Relaxed structures: WMoRu5Ag

In WMoRu5Ag, every Ag atom was replaced by Cu, Rh or Ir. Each began in the structure of WMoRu5Ag, and the atoms and the lattice relaxed within its symmetry.

WMoRu5Ag (Amm2), relaxed in r2SCAN+SOC:
{"group": "Amm2", "cell": {"a": 4.377, "b": 5.53, "c": 9.47}, "sites": [["Ag", "2a", 0, 0, 0.1651], ["Mo", "2a", 0, 0, 0.663], ["Ru", "2b", 0.5, 0, 0.8329], ["Ru", "4d", 0, 0.2482, 0.4168], ["Ru", "4e", 0.5, 0.2498, 0.581], ["W", "2b", 0.5, 0, 0.3434]]}

WMoRu5Cu (Amm2), relaxed in PBEsol:
{"group": "Amm2", "cell": {"a": 4.302, "b": 5.428, "c": 9.32}, "sites": [["Cu", "2a", 0, 0, 0.1656], ["Mo", "2a", 0, 0, 0.6645], ["Ru", "2b", 0.5, 0, 0.8332], ["Ru", "4d", 0, 0.2495, 0.417], ["Ru", "4e", 0.5, 0.2412, 0.0841], ["W", "2b", 0.5, 0, 0.3343]]}

WMoRu5Cu (Amm2), relaxed in r2SCAN+SOC:
{"group": "Amm2", "cell": {"a": 4.318, "b": 5.461, "c": 9.357}, "sites": [["Cu", "2a", 0, 0, 0.1654], ["Mo", "2a", 0, 0, 0.6641], ["Ru", "2b", 0.5, 0, 0.8331], ["Ru", "4d", 0, 0.2489, 0.4167], ["Ru", "4e", 0.5, 0.2405, 0.0846], ["W", "2b", 0.5, 0, 0.3348]]}

WMoRu5Rh (Amm2), relaxed in PBEsol:
{"group": "Amm2", "cell": {"a": 4.317, "b": 5.437, "c": 9.417}, "sites": [["Mo", "2a", 0, 0, 0.6648], ["Rh", "2a", 0, 0, 0.1655], ["Ru", "2b", 0.5, 0, 0.8329], ["Ru", "4d", 0, 0.248, 0.4189], ["Ru", "4e", 0.5, 0.2491, 0.5822], ["W", "2b", 0.5, 0, 0.3345]]}

WMoRu5Rh (Amm2), relaxed in r2SCAN+SOC:
{"group": "Amm2", "cell": {"a": 4.333, "b": 5.467, "c": 9.46}, "sites": [["Mo", "2a", 0, 0, 0.6643], ["Rh", "2a", 0, 0, 0.1657], ["Ru", "2b", 0.5, 0, 0.8328], ["Ru", "4d", 0, 0.2474, 0.4188], ["Ru", "4e", 0.5, 0.249, 0.5825], ["W", "2b", 0.5, 0, 0.3348]]}

WMoRu5Ir (Amm2), relaxed in r2SCAN+SOC:
{"group": "Amm2", "cell": {"a": 4.34, "b": 5.476, "c": 9.472}, "sites": [["Ir", "2a", 0, 0, 0.1658], ["Mo", "2a", 0, 0, 0.6662], ["Ru", "2b", 0.5, 0, 0.8328], ["Ru", "4d", 0, 0.2492, 0.4178], ["Ru", "4e", 0.5, 0.2483, 0.5825], ["W", "2b", 0.5, 0, 0.3347]]}

WMoRu5Cu (Amm2), held on the lattice of WMoRu5Ag, relaxed in r2SCAN:
{"group": "Amm2", "cell": {"a": 4.377, "b": 5.53, "c": 9.467}, "sites": [["Cu", "2a", 0, 0, 0.1654], ["Mo", "2a", 0, 0, 0.6637], ["Ru", "2b", 0.5, 0, 0.8331], ["Ru", "4d", 0, 0.2484, 0.4167], ["Ru", "4e", 0.5, 0.2401, 0.0844], ["W", "2b", 0.5, 0, 0.3356]]}

WMoRu5Cu (Amm2), held on the lattice of WMoRu5Ag, relaxed in PBEsol:
{"group": "Amm2", "cell": {"a": 4.358, "b": 5.494, "c": 9.428}, "sites": [["Cu", "2a", 0, 0, 0.1656], ["Mo", "2a", 0, 0, 0.6642], ["Ru", "2b", 0.5, 0, 0.8332], ["Ru", "4d", 0, 0.249, 0.417], ["Ru", "4e", 0.5, 0.2411, 0.084], ["W", "2b", 0.5, 0, 0.3349]]}

WMoRu5Cu (Amm2), held on the lattice of WMoRu5Ag, relaxed in r2SCAN+SOC:
{"group": "Amm2", "cell": {"a": 4.377, "b": 5.53, "c": 9.471}, "sites": [["Cu", "2a", 0, 0, 0.1654], ["Mo", "2a", 0, 0, 0.6636], ["Ru", "2b", 0.5, 0, 0.833], ["Ru", "4d", 0, 0.2484, 0.4167], ["Ru", "4e", 0.5, 0.2403, 0.0845], ["W", "2b", 0.5, 0, 0.3356]]}
